Computed properties of Ba4Zn3AgGe4 (I-42m)

Ba4Zn3AgGe4 was built from BaMgGe (P4/nmm) by replacing 75% of the Mg by Zn in an ordered pattern, then replacing Mg by Ag.

The geometry is from r2SCAN (our DFT code, 500 eV cutoff) under symmetry constraints. Values from the hybrid HSE06 (our DFT code), PBEsol (our DFT code) and the machine-learned potential PET-OMat-S follow a separate relaxation.

Computing times, on virtual CPUs of a shared AMD EPYC server
Method | k-points | One run
r2SCAN (our DFT code) | 5×5×5 | 98 s on 1 CPU
PBEsol (our DFT code) | 5×5×5 | 55 s on 1 CPU
MS2 (VASP) | 5×5×5 | not given
HSE06 (our DFT code) | 5×5×5 | 2.2 min on 8 CPUs
HSEsol (our DFT code) | 5×5×5 | 87 s on 8 CPUs
PET-OMat-S | n/a | under 1 s on 1 CPU
One run is the wall time to compute the 12-atom cell from scratch, at fixed geometry with those k-points, plus any analysis of its bands, orbitals and charges, which differs between methods.

HSE06 tends to make a metal's bands too wide and its moments too large, so a GGA is often nearer to measurement. The density of states is a broadened average over interpolated bands, and can be 20% or more from the value at the Fermi level itself.

data_Ba4Zn3AgGe4
_symmetry_space_group_name_H-M 'I-42m'
_symmetry_Int_Tables_number 121
_cell_length_a 6.455
_cell_length_b 6.455
_cell_length_c 15.508
_cell_angle_alpha 90
_cell_angle_beta 90
_cell_angle_gamma 90
loop_
_atom_site_label
_atom_site_fract_x
_atom_site_fract_y
_atom_site_fract_z
Zn1 0 0.5 0
Ag1 0 0 0
Zn2 0 0 0.5
Ge1 0.2426 0.2426 0.4046
Ba1 0.2489 0.2489 0.1574

Property | r2SCAN | HSE06 | PBEsol | PET-OMat-S
Formation energy (eV/atom) | −0.506 | −0.483 | −0.479 | −0.436
Volume per atom (Å³) | 26.92 | 27.24 | 25.71 | 27.63
Bulk modulus (GPa) | n/a | n/a | 33 | 33
Density of states within 0.4 eV of E_F (states/eV per atom) | 0.34 | 0.29 | 0.36 | n/a
Shear modulus (GPa) | n/a | n/a | 21 | 18
Debye temperature from elasticity (K) | n/a | n/a | 204 | 197
Highest phonon at Γ (cm⁻¹) | 166 | 166 | 170 | 156

It has no band gap in r2SCAN. It has none in HSE06 or HSEsol either.

At 0 K, r2SCAN finds no imaginary vibration at the zone centre.